Relaxed structures: Na2Cu2ZrS4

In Na2Cu2ZrS4, every S atom was replaced by O, Se or Te. Each began in the structure of Na2Cu2ZrS4, and the atoms and the lattice relaxed within its symmetry.

Na2Cu2ZrS4 (C2/m), relaxed in r2SCAN:
{"group": "C2/m", "cell": {"a": 13.676, "b": 3.727, "c": 7.068, "beta": 112.44}, "sites": [["Cu", "4i", 0.1799, 0.5, 0.9886], ["Na", "4i", 0.138, 0, 0.559], ["S", "4i", 0.011, 0.5, 0.753], ["S", "4i", 0.2045, 0, 0.2008], ["Zr", "2a", 0, 0, 0]]}

Na2Cu2ZrO4 (C2/m), relaxed in PBEsol:
{"group": "C2/m", "cell": {"a": 11.688, "b": 3.29, "c": 8.333, "beta": 133.86}, "sites": [["Cu", "4i", 0.1344, 0.5, 0.4422], ["Na", "4i", 0.157, 0, 0.7836], ["O", "4i", 0.0343, 0.5, 0.8663], ["O", "4i", 0.2386, 0, 0.2613], ["Zr", "2a", 0, 0, 0]]}

Na2Cu2ZrO4 (C2/m), relaxed in HSE06:
{"group": "C2/m", "cell": {"a": 11.713, "b": 3.32, "c": 8.367, "beta": 133.72}, "sites": [["Cu", "4i", 0.1269, 0.5, 0.4397], ["Na", "4i", 0.1654, 0, 0.7908], ["O", "4i", 0.0357, 0.5, 0.869], ["O", "4i", 0.2364, 0, 0.2619], ["Zr", "2a", 0, 0, 0]]}

Na2Cu2ZrSe4 (C2/m), relaxed in PBEsol:
{"group": "C2/m", "cell": {"a": 14.048, "b": 3.82, "c": 7.305, "beta": 111.1}, "sites": [["Cu", "4i", 0.1813, 0.5, 0.9899], ["Na", "4i", 0.1357, 0, 0.5689], ["Se", "4i", 0.0126, 0.5, 0.7483], ["Se", "4i", 0.2037, 0, 0.2067], ["Zr", "2a", 0, 0, 0]]}

Na2Cu2ZrSe4 (C2/m), relaxed in HSE06:
{"group": "C2/m", "cell": {"a": 14.29, "b": 3.896, "c": 7.388, "beta": 112.19}, "sites": [["Cu", "4i", 0.182, 0.5, 0.9888], ["Na", "4i", 0.1394, 0, 0.5672], ["Se", "4i", 0.0098, 0.5, 0.7513], ["Se", "4i", 0.203, 0, 0.2049], ["Zr", "2a", 0, 0, 0]]}

Na2Cu2ZrTe4 (C2/m), relaxed in PBEsol:
{"group": "C2/m", "cell": {"a": 15.019, "b": 4.043, "c": 7.926, "beta": 111.77}, "sites": [["Cu", "4i", 0.1867, 0.5, 0.9919], ["Na", "4i", 0.133, 0, 0.5677], ["Te", "4i", 0.0143, 0.5, 0.7497], ["Te", "4i", 0.2055, 0, 0.2078], ["Zr", "2a", 0, 0, 0]]}

Na2Cu2ZrTe4 (C2/m), relaxed in HSE06:
{"group": "C2/m", "cell": {"a": 15.307, "b": 4.156, "c": 7.977, "beta": 112.82}, "sites": [["Cu", "4i", 0.1873, 0.5, 0.9919], ["Na", "4i", 0.1377, 0, 0.5672], ["Te", "4i", 0.0113, 0.5, 0.7518], ["Te", "4i", 0.205, 0, 0.2061], ["Zr", "2a", 0, 0, 0]]}

Na2Cu2ZrSe4 (C2/m), held on the lattice of Na2Cu2ZrS4, relaxed in r2SCAN:
{"group": "C2/m", "cell": {"a": 13.675, "b": 3.727, "c": 7.07, "beta": 112.45}, "sites": [["Cu", "4i", 0.1836, 0.5, 0.9932], ["Na", "4i", 0.1318, 0, 0.5649], ["Se", "4i", 0.0104, 0.5, 0.7394], ["Se", "4i", 0.2087, 0, 0.2234], ["Zr", "2a", 0, 0, 0]]}

Na2Cu2ZrSe4 (C2/m), held on the lattice of Na2Cu2ZrS4, relaxed in PBEsol:
{"group": "C2/m", "cell": {"a": 13.516, "b": 3.681, "c": 6.987, "beta": 111.42}, "sites": [["Cu", "4i", 0.1818, 0.5, 0.9919], ["Na", "4i", 0.1317, 0, 0.5678], ["Se", "4i", 0.0107, 0.5, 0.7368], ["Se", "4i", 0.2077, 0, 0.2242], ["Zr", "2a", 0, 0, 0]]}

Na2Cu2ZrSe4 (C2/m), held on the lattice of Na2Cu2ZrS4, relaxed in HSE06:
{"group": "C2/m", "cell": {"a": 13.744, "b": 3.744, "c": 7.088, "beta": 112.69}, "sites": [["Cu", "4i", 0.1821, 0.5, 0.9899], ["Na", "4i", 0.1338, 0, 0.5681], ["Se", "4i", 0.0075, 0.5, 0.7389], ["Se", "4i", 0.2073, 0, 0.2212], ["Zr", "2a", 0, 0, 0]]}
